Relaxed structures: CsSn2Cl5

Biaxial strain was applied to CsSn2Cl5 in the (001) plane. Positive strain is tensile. The atoms and the rest of the lattice relaxed, so that the only stress is the imposed one.

CsSn2Cl5 (I4/mcm), relaxed in PBE (VASP):
{"group": "I4/mcm", "cell": {"a": 8.228, "c": 15.564}, "sites": [["Cl", "4c", 0, 0, 0], ["Cl", "16l", 0.163, 0.337, 0.3789], ["Cs", "4a", 0, 0, 0.25], ["Sn", "8h", 0.1827, 0.3173, 0]]}

CsSn2Cl5 (I4/mcm), -1% biaxial strain in the (001) plane, relaxed in PBE (VASP):
{"group": "I4/mcm", "cell": {"a": 8.146, "c": 15.687}, "sites": [["Cl", "4c", 0, 0, 0], ["Cl", "16l", 0.1634, 0.3366, 0.3794], ["Cs", "4a", 0, 0, 0.25], ["Sn", "8h", 0.18, 0.32, 0]]}

CsSn2Cl5 (I4/mcm), +1% biaxial strain in the (001) plane, relaxed in PBE (VASP):
{"group": "I4/mcm", "cell": {"a": 8.311, "c": 15.448}, "sites": [["Cl", "4c", 0, 0, 0], ["Cl", "16l", 0.1629, 0.3371, 0.3784], ["Cs", "4a", 0, 0, 0.25], ["Sn", "8h", 0.1852, 0.3148, 0]]}

CsSn2Cl5 (I4/mcm), +2% biaxial strain in the (001) plane, relaxed in PBE (VASP):
{"group": "I4/mcm", "cell": {"a": 8.393, "c": 15.346}, "sites": [["Cl", "4c", 0, 0, 0], ["Cl", "16l", 0.1628, 0.3372, 0.3779], ["Cs", "4a", 0, 0, 0.25], ["Sn", "8h", 0.1877, 0.3123, 0]]}

CsSn2Cl5 (I4/mcm), +2% biaxial strain in the (001) plane, other dimensions held, relaxed in PBE (VASP):
{"group": "I4/mcm", "cell": {"a": 8.393, "c": 15.564}, "sites": [["Cl", "4c", 0, 0, 0], ["Cl", "16l", 0.1633, 0.3367, 0.3791], ["Cs", "4a", 0, 0, 0.25], ["Sn", "8h", 0.1881, 0.3119, 0]]}
